Crystal record: TaMo7 (Immm)

The starting structure is a calculated one from the Alexandria database (agm003264794).

How was it computed?
Our DFT code relaxed the cell in r2SCAN, with our DFT code's soft PAW datasets, plane waves to 500 eV, Gaussian smearing of 0.1 eV. A copy was also relaxed with the hybrid HSE06 (our DFT code), PBEsol (our DFT code) and the machine-learned potential PET-MAD-S 1.6.

Computing times, on virtual CPUs of a shared AMD EPYC server
Method | k-points | One run
r2SCAN (our DFT code) | 13×13×13 | 1.9 min on 2 CPUs
r2SCAN (VASP) | 13×13×13 | not given
PBEsol (our DFT code) | 13×13×13 | 59 s on 2 CPUs
HISS (our DFT code) | 11×11×11 | 51 s on 16 CPUs
HSE06 (our DFT code) | 11×11×11 | 46 s on 16 CPUs
PET-MAD-S 1.6 | n/a | under 1 s on 1 CPU
One run is the wall time to compute the 8-atom cell from scratch, at fixed geometry with those k-points, plus any analysis of its bands, orbitals and charges, which differs between methods.

HSE06 tends to make a metal's bands too wide and its moments too large, so a GGA is often nearer to measurement. The density of states is a broadened average over interpolated bands, and can be 20% or more from the value at the Fermi level itself.

Where are the atoms?
Orthorhombic, Immm (No. 71), with a = 3.167 Å, b = 4.478 Å, c = 17.931 Å
Mo 2c (0, 0, 1/2), 4i (0, 0, 0.2496), 4j (1/2, 0, 0.1279), 4j (0, 1/2, 0.1255)
Ta 2a (0, 0, 0)

What is known of its stability?
At 0 K, PBEsol finds no imaginary vibration at the zone centre.

What does the calculation predict?
Property | r2SCAN | HSE06 | PBEsol | PET-MAD-S 1.6
Formation energy (eV/atom) | −0.070 | −0.073 | −0.067 | −0.062
Volume per atom (Å³) | 15.89 | 15.70 | 15.58 | 16.01
Bulk modulus (GPa) | n/a | n/a | n/a | 177
Density of states at E_F (states/eV per atom) | 0.50 | 0.41 | 0.54 | n/a
Highest phonon at Γ (cm⁻¹) | n/a | n/a | 267 | 225

It has no band gap in r2SCAN, and the states at the Fermi level are mainly Mo d. It has none in HISS or HSE06 either. The force field EAM disagrees on the bulk modulus, giving 256 GPa.